Crystal record: WSn2S4Se2 (P-1)

WSn2S4Se2 was derived from TaSn2S4Se2 (C2/m; itself made from SnS2 by substitution) by replacing Ta by W, then rearranging the Sn and W atoms into a pattern of space group P-1.

r2SCAN+rVV10: meta-GGA DFT (our DFT code), gave the structure
rVV10: plane-wave DFT (our DFT code), relaxed for itself

Computing times, on virtual CPUs of a shared AMD EPYC server
Method | k-points | One run
r2SCAN+rVV10 (our DFT code) | 5×5×4 | 2.6 min on 2 CPUs
r2SCAN+rVV10 (VASP) | 5×5×4 | not given
rVV10 (our DFT code) | 5×5×4 | 96 s on 2 CPUs
HSE06 (our DFT code) | 5×5×4 | 2.4 min on 12 CPUs
One run is the wall time to compute the 18-atom cell from scratch, at fixed geometry with those k-points, plus any analysis of its bands, orbitals and charges, which differs between methods.

The formation energy's elemental references include the S8 molecule. The density of states is a broadened average over interpolated bands, and can be 20% or more from the value at the Fermi level itself. In r2SCAN+rVV10 another ordering, of space group P1, lies 5 meV/atom lower.

The crystal is triclinic (P-1). Its primitive cell in extended XYZ format, in Å:
18
Lattice="-6.6711 -1.8655 0.0708 -0.0246 -7.4192 0.2095 -2.6117 -3.9619 8.5537" pbc="T T T"
S -5.67 -3.957 5.489
S -5.558 -7.754 5.581
S -3.75 -5.493 3.253
S -3.637 -9.289 3.345
S -4.936 -3.714 0.667
S -4.922 -7.444 0.605
S -4.386 -5.803 8.229
S -4.372 -9.532 8.167
Se -2.093 -3.804 5.881
Se -2.081 -7.89 6.047
Se -7.227 -5.357 2.787
Se -7.215 -9.442 2.954
Sn -3.737 -5.886 5.801
Sn -5.57 -7.361 3.034
Sn 0 0 0
Sn -0.012 -3.71 0.105
W -4.166 -9.663 5.642
W -5.142 -3.583 3.192

Property | Method and value
Formation energy (eV/atom) | r2SCAN+rVV10 gives −0.535, rVV10 gives −0.450
Volume per atom (Å³) | r2SCAN+rVV10 gives 23.17, rVV10 gives 23.94
Density of states within 0.4 eV of E_F (states/eV per atom) | r2SCAN+rVV10 gives 0.18, rVV10 gives 0.28

It has no band gap in r2SCAN+rVV10, and the states at the Fermi level are mainly W d and S p.